Relaxed structures: In5GaP6

One point defect at a time was put into In5GaP6: P vacancy (site 3 of 6); In vacancy (site 4 of 5). The perfect cell has 36 atoms. Its lattice was held, and the atoms relaxed.

In5GaP6 (Cm), relaxed in r2SCAN:
{"group": "Cm", "cell": {"a": 17.978, "b": 4.121, "c": 8.251, "beta": 103.28}, "sites": [["Ga", "2a", 0.0007, 0, 0.5], ["In", "2a", 0.1635, 0.5, 0.337], ["In", "2a", 0.1656, 0.5, 0.8275], ["In", "2a", 0.3339, 0, 0.1728], ["In", "2a", 0.3372, 0, 0.663], ["In", "2a", 0.5, 0.5, 0], ["P", "2a", 0.0782, 0, 0.3014], ["P", "2a", 0.0791, 0, 0.7771], ["P", "2a", 0.2474, 0.5, 0.1262], ["P", "2a", 0.2525, 0.5, 0.6235], ["P", "2a", 0.4159, 0, 0.9597], ["P", "2a", 0.4262, 0, 0.4617]]}

In5GaP6 (Cm), relaxed in PBEsol:
{"group": "Cm", "cell": {"a": 17.886, "b": 4.104, "c": 8.216, "beta": 103.29}, "sites": [["Ga", "2a", 0.0005, 0, 0.5], ["In", "2a", 0.0001, 0, 0], ["In", "2a", 0.1635, 0.5, 0.3369], ["In", "2a", 0.1657, 0.5, 0.8276], ["In", "2a", 0.3338, 0, 0.1729], ["In", "2a", 0.3372, 0, 0.6629], ["P", "2a", 0.0783, 0, 0.3013], ["P", "2a", 0.0792, 0, 0.7774], ["P", "2a", 0.2474, 0.5, 0.1262], ["P", "2a", 0.2525, 0.5, 0.6235], ["P", "2a", 0.4159, 0, 0.9598], ["P", "2a", 0.4262, 0, 0.4616]]}

A neutral P vacancy (site 3 of 6) in In5GaP6 (Cm), 36-atom cell, relaxed in r2SCAN:
35
Lattice="-1.8939 4.1207 8.0311 -8.9892 6.181 0.0016 -8.9892 -6.181 0.0016" pbc="T T T"
P -7.654 -4.025 0.278
P -7.698 -0.168 0.258
P -7.514 4.142 0.395
In -12.354 -0.021 1.438
In -3.367 2.063 1.406
In -12.31 4.154 1.436
P -10.875 -2.069 1.738
P -10.842 2.06 1.724
P -1.847 0.024 1.768
In -6.709 -0.106 2.641
In -15.698 2.106 2.667
In -6.586 4.198 2.773
P -5.313 2.012 3.038
P -14.167 0.116 3.218
P -14.175 4.085 3.17
Ga -9.582 2.074 3.666
Ga -9.996 -2.082 3.968
Ga -9.976 6.225 3.994
P -8.689 -0.016 4.321
P -17.669 2.08 4.319
P -8.665 4.15 4.327
In -4.221 2.043 5.333
In -13.001 3.926 5.524
P -11.737 -2.058 5.6
In -13.008 0.194 5.596
P -11.712 6.177 5.618
In -7.594 0.012 6.684
In -16.564 2.082 6.661
In -7.609 4.089 6.694
P -15.101 4.14 7.048
P -6.153 6.171 7.038
P -6.106 2.056 7.053
In -11.261 1.984 7.613
In -19.843 4.122 8.018
In -10.794 6.173 8.004

A neutral P vacancy (site 3 of 6) in In5GaP6 (Cm), 36-atom cell, relaxed in PBEsol:
35
Lattice="-1.8858 4.1038 7.9969 -8.9431 6.1556 0.0034 -8.9431 -6.1556 0.0034" pbc="T T T"
P -7.625 -3.995 0.27
P -7.648 -0.167 0.265
P -7.478 4.13 0.394
In -12.295 -0.026 1.434
In -3.346 2.055 1.396
In -12.247 4.134 1.433
P -10.812 -2.061 1.724
P -10.794 2.046 1.715
P -1.838 0.023 1.758
In -6.672 -0.109 2.643
In -15.627 2.1 2.653
In -6.56 4.175 2.765
P -5.283 2.002 3.024
P -14.106 0.116 3.201
P -14.097 4.059 3.171
Ga -9.547 2.06 3.667
Ga -9.939 -2.075 3.953
Ga -9.922 6.194 3.98
P -8.642 -0.026 4.31
P -17.582 2.068 4.306
P -8.623 4.135 4.318
In -4.197 2.032 5.312
In -12.936 3.896 5.513
P -11.685 -2.037 5.573
In -12.94 0.217 5.551
P -11.655 6.138 5.603
In -16.482 2.069 6.635
In -7.555 0.012 6.656
In -7.562 4.076 6.665
P -6.074 2.046 7.025
P -15.025 4.118 7.02
P -6.111 6.15 7.001
In -11.2 2.001 7.577
In -10.805 -2.044 7.978
In -10.74 6.147 7.983

A neutral In vacancy (site 4 of 5) in In5GaP6 (Cm), 36-atom cell, spin-polarized, relaxed in r2SCAN:
35
Lattice="-1.8939 4.1207 8.0311 -8.9892 6.181 0.0016 -8.9892 -6.181 0.0016" pbc="T T T"
In -8.999 -2.062 0.013
In -8.889 6.1 0.014
P -7.31 4.121 0.109
P -7.566 0.008 0.328
P -7.558 -4.119 0.362
In -12.321 0.023 1.324
In -3.301 2.064 1.404
In -12.294 4.115 1.401
P -10.848 -2.038 1.802
P -1.817 -0.011 1.772
P -10.801 2.071 1.771
In -6.708 4.136 2.571
In -6.697 0.005 2.713
In -15.676 2.064 2.76
P -14.228 0.002 3.036
P -5.259 2.077 3.037
P -14.231 4.132 3.061
Ga -9.986 -2.016 4.038
Ga -9.947 2.067 4.015
Ga -9.99 6.149 4.029
P -17.769 2.069 4.25
P -8.662 4.126 4.284
P -8.679 0.011 4.35
In -13.204 0.032 5.349
In -4.205 2.072 5.341
In -13.262 4.113 5.415
P -11.719 2.083 5.617
P -11.746 6.175 5.643
P -11.737 -2.041 5.654
In -7.591 4.141 6.636
In -7.55 -0.078 6.686
P -6.117 2.056 7.033
P -15.208 3.957 7.031
P -6.101 6.18 7.055
In -10.799 6.269 8.03

A neutral In vacancy (site 4 of 5) in In5GaP6 (Cm), 36-atom cell, spin-polarized, relaxed in PBEsol (doubtful):
35
Lattice="-1.8858 4.1038 7.9969 -8.9431 6.1556 0.0034 -8.9431 -6.1556 0.0034" pbc="T T T"
In -8.952 -2.054 0.011
P -7.215 4.105 0.02
In -8.848 6.064 0.005
P -7.504 0.004 0.304
P -7.52 -4.114 0.385
In -12.247 0.012 1.317
In -3.301 2.05 1.29
In -12.227 4.097 1.396
P -10.787 -2.056 1.8
P -1.808 -0.001 1.753
P -10.731 2.058 1.753
In -6.66 4.112 2.53
In -6.662 -0.002 2.699
In -15.665 2.04 2.823
P -14.157 0.003 3.025
P -5.213 2.058 2.992
P -14.167 4.09 3.049
Ga -9.898 -2.08 4.038
Ga -9.885 2.05 4
Ga -9.895 6.182 4.013
P -8.635 -0.013 4.341
P -8.609 4.114 4.25
P -17.602 2.05 4.502
In -4.181 2.056 5.311
In -13.212 0.017 5.39
In -13.212 4.082 5.408
P -11.69 -2.03 5.623
P -11.673 2.05 5.59
P -11.686 6.134 5.604
In -7.488 4.198 6.595
In -7.507 -0.085 6.673
P -6.091 2.052 6.997
P -15.173 3.876 7.007
P -6.239 6.393 6.979
In -10.725 6.247 7.98
